Crystal record: CuNbO3 (P-1)

The starting structure is a calculated one from the Alexandria database (agm002171226).

Our DFT code relaxed the cell in r2SCAN, with our DFT code's soft PAW datasets, plane waves to 500 eV, Gaussian smearing of 0.02 eV. That geometry also served for the hybrid HSE06 (our DFT code). A copy was also relaxed with PBEsol (our DFT code).

Computing times, on virtual CPUs of a shared AMD EPYC server
Method | k-points | One run
r2SCAN (our DFT code) | 6×6×6 | 75 s on 1 CPU
r2SCAN (VASP) | 6×6×6 | not given
PBEsol (our DFT code) | 6×6×6 | 59 s on 1 CPU
r2SCAN+D3(BJ)-ATM (our DFT code) | 6×6×6 | 44 s on 1 CPU
HISS (our DFT code) | 3×3×3 | 51 s on 1 CPU
HSE06 (our DFT code) | 3×3×3 | 48 s on 1 CPU
One run is the wall time to compute the 10-atom cell from scratch, at fixed geometry with those k-points, plus any analysis of its bands, orbitals and charges, which differs between methods. Semilocal runs correct the energies, forces and stresses of HISS (our DFT code) and HSE06 (our DFT code) for a coarse k-mesh, and a single run's time leaves them out.

The HSE06 k-mesh is coarse, which can put its gap about 0.05 eV off.

data_CuNbO3
_symmetry_space_group_name_H-M 'P-1'
_symmetry_Int_Tables_number 2
_cell_length_a 5.217
_cell_length_b 5.28
_cell_length_c 5.48
_cell_angle_alpha 99.11
_cell_angle_beta 104.48
_cell_angle_gamma 116.17
loop_
_atom_site_label
_atom_site_fract_x
_atom_site_fract_y
_atom_site_fract_z
O1 0.0629 0.4186 0.3051
O2 0.2055 0.1743 0.7274
O3 0.4131 0.069 0.2952
Cu1 0.236 0.2835 0.0824
Nb1 0.1635 0.8165 0.464

Nb has 6 O at 1.91 to 2.12 Å; Cu has 3 O at 1.88 to 2.07 Å.

Property | Method and value
Band gap (eV) | r2SCAN gives 1.33, HSE06 gives 2.32, PBEsol gives 1.24
Formation energy (eV/atom) | r2SCAN gives −2.096, PBEsol gives −1.942
Volume per atom (Å³) | r2SCAN gives 12.48, PBEsol gives 12.26
Bulk modulus (GPa) | PBEsol gives 54
Harmonic-mean electron mass (m_e) | r2SCAN gives 1.382, HSE06 gives 1.414, PBEsol gives 1.306

In r2SCAN the gap is indirect; the valence edge is mainly Cu d and O p; the conduction edge is mainly Nb d. The machine-learned potential MACE-MPA-0 has no result, as it relaxes the parent to another structure.

A sample of this composition has been made, with a cell that fits C2/m (Zoellner et al., 2016).

At 0 K, PBEsol finds no imaginary vibration at the zone centre.